Relaxed structures: Ag4Zn2InGa

In Ag4Zn2InGa, every Zn atom was replaced by Li, Mg or Cd. Each began in the structure of Ag4Zn2InGa, and the atoms and the lattice relaxed within its symmetry.

Ag4Zn2InGa (Cmmm), relaxed in BEEF-vdW (VASP):
{"group": "Cmmm", "cell": {"a": 5.993, "b": 8.073, "c": 6.134}, "sites": [["Ag", "8m", 0.25, 0.25, 0.2428], ["Ga", "2b", 0, 0.5, 0], ["In", "2d", 0, 0, 0.5], ["Zn", "2a", 0, 0, 0], ["Zn", "2c", 0, 0.5, 0.5]]}

Ag4Zn2InGa (Cmmm), relaxed in r2SCAN+SOC (our DFT code):
{"group": "Cmmm", "cell": {"a": 5.828, "b": 7.892, "c": 5.917}, "sites": [["Ag", "8m", 0.25, 0.25, 0.2434], ["Ga", "2b", 0, 0.5, 0], ["In", "2d", 0, 0, 0.5], ["Zn", "2a", 0, 0, 0], ["Zn", "2c", 0, 0.5, 0.5]]}

Ag4Li2InGa (P4/mmm), relaxed in PBEsol (our DFT code):
{"group": "P4/mmm", "cell": {"a": 4.417, "c": 6.655}, "sites": [["Ag", "4i", 0, 0.5, 0.2315], ["Ga", "1c", 0.5, 0.5, 0], ["In", "1b", 0, 0, 0.5], ["Li", "1a", 0, 0, 0], ["Li", "1d", 0.5, 0.5, 0.5]]}

Ag4Li2InGa (P4/mmm), relaxed in r2SCAN+SOC (our DFT code):
{"group": "P4/mmm", "cell": {"a": 4.457, "c": 6.72}, "sites": [["Ag", "4i", 0, 0.5, 0.2314], ["Ga", "1c", 0.5, 0.5, 0], ["In", "1b", 0, 0, 0.5], ["Li", "1a", 0, 0, 0], ["Li", "1d", 0.5, 0.5, 0.5]]}

Ag4Li2InGa (started in P4/mmm), relaxed in HSE06 (our DFT code):
{"group": "Cmmm", "cell": {"a": 6.472, "b": 6.478, "c": 6.492}, "sites": [["Ag", "8m", 0.25, 0.25, 0.2342], ["Ga", "2b", 0, 0.5, 0], ["In", "2d", 0, 0, 0.5], ["Li", "2a", 0, 0, 0], ["Li", "2c", 0, 0.5, 0.5]]}

Ag4Mg2InGa (P4/mmm), relaxed in PBEsol (our DFT code):
{"group": "P4/mmm", "cell": {"a": 4.554, "c": 6.745}, "sites": [["Ag", "4i", 0, 0.5, 0.2354], ["Ga", "1c", 0.5, 0.5, 0], ["In", "1b", 0, 0, 0.5], ["Mg", "1a", 0, 0, 0], ["Mg", "1d", 0.5, 0.5, 0.5]]}

Ag4Mg2InGa (P4/mmm), relaxed in r2SCAN+SOC (our DFT code):
{"group": "P4/mmm", "cell": {"a": 4.582, "c": 6.795}, "sites": [["Ag", "4i", 0, 0.5, 0.2354], ["Ga", "1c", 0.5, 0.5, 0], ["In", "1b", 0, 0, 0.5], ["Mg", "1a", 0, 0, 0], ["Mg", "1d", 0.5, 0.5, 0.5]]}

Ag4Mg2InGa (started in P4/mmm), relaxed in HSE06 (our DFT code):
{"group": "Cmmm", "cell": {"a": 6.63, "b": 6.634, "c": 6.611}, "sites": [["Ag", "8m", 0.25, 0.25, 0.2371], ["Ga", "2b", 0, 0.5, 0], ["In", "2d", 0, 0, 0.5], ["Mg", "2a", 0, 0, 0], ["Mg", "2c", 0, 0.5, 0.5]]}

Ag4Cd2InGa (Cmmm), relaxed in PBEsol (our DFT code) (doubtful: two programs disagree under PBEsol):
{"group": "Cmmm", "cell": {"a": 6.199, "b": 7.568, "c": 6.172}, "sites": [["Ag", "8m", 0.25, 0.25, 0.2425], ["Cd", "2a", 0, 0, 0], ["Cd", "2c", 0, 0.5, 0.5], ["Ga", "2b", 0, 0.5, 0], ["In", "2d", 0, 0, 0.5]]}

Ag4Cd2InGa (Cmmm), relaxed in BEEF-vdW (VASP):
{"group": "Cmmm", "cell": {"a": 6.38, "b": 7.947, "c": 6.428}, "sites": [["Ag", "8m", 0.25, 0.25, 0.2422], ["Cd", "2a", 0, 0, 0], ["Cd", "2c", 0, 0.5, 0.5], ["Ga", "2b", 0, 0.5, 0], ["In", "2d", 0, 0, 0.5]]}

Ag4Cd2InGa (Cmmm), relaxed in r2SCAN+SOC (our DFT code):
{"group": "Cmmm", "cell": {"a": 6.257, "b": 7.657, "c": 6.227}, "sites": [["Ag", "8m", 0.25, 0.25, 0.2424], ["Cd", "2a", 0, 0, 0], ["Cd", "2c", 0, 0.5, 0.5], ["Ga", "2b", 0, 0.5, 0], ["In", "2d", 0, 0, 0.5]]}

Ag4Cd2InGa (Cmmm), relaxed in HSE06 (our DFT code):
{"group": "Cmmm", "cell": {"a": 6.183, "b": 7.912, "c": 6.226}, "sites": [["Ag", "8m", 0.25, 0.25, 0.2432], ["Cd", "2a", 0, 0, 0], ["Cd", "2c", 0, 0.5, 0.5], ["Ga", "2b", 0, 0.5, 0], ["In", "2d", 0, 0, 0.5]]}

Ag4Li2InGa (Cmmm), held on the lattice of Ag4Zn2InGa, relaxed in r2SCAN (our DFT code):
{"group": "Cmmm", "cell": {"a": 5.828, "b": 7.904, "c": 5.917}, "sites": [["Ag", "8m", 0.25, 0.25, 0.2421], ["Ga", "2b", 0, 0.5, 0], ["In", "2d", 0, 0, 0.5], ["Li", "2a", 0, 0, 0], ["Li", "2c", 0, 0.5, 0.5]]}

Ag4Li2InGa (Cmmm), held on the lattice of Ag4Zn2InGa, relaxed in PBEsol (our DFT code):
{"group": "Cmmm", "cell": {"a": 5.824, "b": 7.729, "c": 5.891}, "sites": [["Ag", "8m", 0.25, 0.25, 0.2418], ["Ga", "2b", 0, 0.5, 0], ["In", "2d", 0, 0, 0.5], ["Li", "2a", 0, 0, 0], ["Li", "2c", 0, 0.5, 0.5]]}

Ag4Li2InGa (Cmmm), held on the lattice of Ag4Zn2InGa, relaxed in r2SCAN+SOC (our DFT code):
{"group": "Cmmm", "cell": {"a": 5.828, "b": 7.893, "c": 5.917}, "sites": [["Ag", "8m", 0.25, 0.25, 0.2421], ["Ga", "2b", 0, 0.5, 0], ["In", "2d", 0, 0, 0.5], ["Li", "2a", 0, 0, 0], ["Li", "2c", 0, 0.5, 0.5]]}

Ag4Li2InGa (Cmmm), held on the lattice of Ag4Zn2InGa, relaxed in HSE06 (our DFT code):
{"group": "Cmmm", "cell": {"a": 5.93, "b": 8.032, "c": 5.852}, "sites": [["Ag", "8m", 0.25, 0.25, 0.2445], ["Ga", "2b", 0, 0.5, 0], ["In", "2d", 0, 0, 0.5], ["Li", "2a", 0, 0, 0], ["Li", "2c", 0, 0.5, 0.5]]}
